Computed properties of RhCuAl2 (Fm-3m)

The starting structure is that of RuRhAl2 (Fm-3m), with Ru replaced by Cu.

Method
Quantum ESPRESSO relaxed the cell in PBE, with GBRV 1.5 ultrasoft PBE pseudopotentials, cutoffs of 45 Ry for the orbitals and 360 Ry for the density, and Gaussian smearing of 0.1 eV. A copy was also relaxed with the machine-learned potential MACE-MPA-0.

Computing times, on virtual CPUs of a shared server
Method | k-points | One run
PBE (Quantum ESPRESSO) | 11×11×11 | 83 s on 1 CPU
SCAN (VASP) | 11×11×11 | not given
MACE-MPA-0 | n/a | under 1 s on 1 CPU
One run is the wall time to compute the 4-atom cell from scratch, at fixed geometry with those k-points, plus any analysis of its bands, orbitals and charges, which differs between methods.

The Fermi velocity is from interpolated bands, which at times puts it 10 to 20% too low. The density of states is a broadened average over interpolated bands, and can be 20% or more from the value at the Fermi level itself. The k-mesh alone can make changes of about 3% in the density of states, so its trend here is hardly resolved.

Properties
Property | PBE | MACE-MPA-0
Formation energy (eV/atom) | −0.618 | −0.638
Volume per atom (Å³) | 13.49 | 13.30
Bulk modulus (GPa) | n/a | 166
Density of states at E_F (states/eV per atom) | 0.36 | n/a
Shear modulus (GPa) | n/a | 46
Highest phonon at Γ (cm⁻¹) | 298 | 306
Mean Fermi velocity (10⁵ m/s) | 8.4 | n/a

It has no band gap in PBE.

Stability
At 0 K, PBE finds no imaginary vibration at the zone centre.

Structure
Cubic, Fm-3m (No. 225), with a = 5.999 Å
Al 8c (1/4, 1/4, 1/4)
Cu 4a (0, 0, 0)
Rh 4b (0, 0, 1/2)